Relaxed structures: Zr2VMnGe2

In Zr2VMnGe2, one Mn atom in 4 was replaced by Cr, Fe or Cu. All runs used one cell of 24 atoms, in which the atoms and the lattice relaxed.

Zr2VMnGe2 (P-4m2), spin-polarized, relaxed in r2SCAN (doubtful):
{"group": "P-4m2", "cell": {"a": 3.774, "c": 7.208}, "sites": [["Ge", "2g", 0, 0.5, 0.7495], ["Mn", "1b", 0.5, 0.5, 0], ["V", "1a", 0, 0, 0], ["Zr", "2g", 0, 0.5, 0.3559]]}

Cr substituting for Mn in Zr2VMnGe2 (P-4m2), 1 in 4, spin-polarized, relaxed in r2SCAN (doubtful):
{"group": "I-4m2", "cell": {"a": 7.545, "c": 14.438}, "sites": [["Cr", "2a", 0, 0, 0], ["Ge", "8i", 0, 0.2494, 0.1273], ["Ge", "8i", 0, 0.2502, 0.6238], ["Mn", "2b", 0, 0, 0.5], ["Mn", "4f", 0, 0.5, 0.0007], ["V", "8g", 0.2441, 0.2441, 0], ["Zr", "8i", 0, 0.2491, 0.3226], ["Zr", "8i", 0, 0.2507, 0.821]]}

Cr substituting for Mn in Zr2VMnGe2 (P-4m2), 1 in 4, spin-polarized, relaxed in PBEsol (doubtful):
{"group": "I-4m2", "cell": {"a": 7.397, "c": 14.18}, "sites": [["Cr", "2a", 0, 0, 0], ["Ge", "8i", 0, 0.2495, 0.1258], ["Ge", "8i", 0, 0.251, 0.6195], ["Mn", "2b", 0, 0, 0.5], ["Mn", "4f", 0, 0.5, 0.0018], ["V", "8g", 0.2418, 0.2418, 0], ["Zr", "8i", 0, 0.2484, 0.3246], ["Zr", "8i", 0, 0.2515, 0.8216]]}

Fe substituting for Mn in Zr2VMnGe2 (P-4m2), 1 in 4, spin-polarized, relaxed in r2SCAN (doubtful):
{"group": "I-4m2", "cell": {"a": 7.542, "c": 14.363}, "sites": [["Fe", "2a", 0, 0, 0], ["Ge", "8i", 0, 0.2496, 0.1257], ["Ge", "8i", 0, 0.2501, 0.6236], ["Mn", "2b", 0, 0, 0.5], ["Mn", "4f", 0, 0.5, 0.0006], ["V", "8g", 0.2461, 0.2461, 0], ["Zr", "8i", 0, 0.2492, 0.323], ["Zr", "8i", 0, 0.25, 0.8223]]}

Fe substituting for Mn in Zr2VMnGe2 (P-4m2), 1 in 4, spin-polarized, relaxed in PBEsol (doubtful):
{"group": "I-4m2", "cell": {"a": 7.409, "c": 14.071}, "sites": [["Fe", "2a", 0, 0, 0], ["Ge", "8i", 0, 0.2494, 0.6258], ["Ge", "8i", 0, 0.2505, 0.1185], ["Mn", "2b", 0, 0, 0.5], ["Mn", "4f", 0, 0.5, 0.5023], ["V", "8g", 0.2408, 0.2408, 0.5], ["Zr", "8i", 0, 0.2481, 0.8259], ["Zr", "8i", 0, 0.2516, 0.3226]]}

Cu substituting for Mn in Zr2VMnGe2 (P-4m2), 1 in 4, spin-polarized, relaxed in r2SCAN (doubtful):
{"group": "I-4m2", "cell": {"a": 7.561, "c": 14.32}, "sites": [["Cu", "2a", 0, 0, 0], ["Ge", "8i", 0, 0.249, 0.6275], ["Ge", "8i", 0, 0.2503, 0.1221], ["Mn", "2b", 0, 0, 0.5], ["Mn", "4f", 0, 0.5, 0.5015], ["V", "8g", 0.2434, 0.2434, 0.5], ["Zr", "8i", 0, 0.2491, 0.8244], ["Zr", "8i", 0, 0.2514, 0.3212]]}

Cu substituting for Mn in Zr2VMnGe2 (P-4m2), 1 in 4, spin-polarized, relaxed in PBEsol (doubtful):
{"group": "I-4m2", "cell": {"a": 7.438, "c": 14.009}, "sites": [["Cu", "2a", 0, 0, 0], ["Ge", "8i", 0, 0.2486, 0.6286], ["Ge", "8i", 0, 0.2534, 0.1164], ["Mn", "2b", 0, 0, 0.5], ["Mn", "4f", 0, 0.5, 0.5044], ["V", "8g", 0.2336, 0.2336, 0.5], ["Zr", "8i", 0, 0.2487, 0.8283], ["Zr", "8i", 0, 0.2528, 0.3221]]}
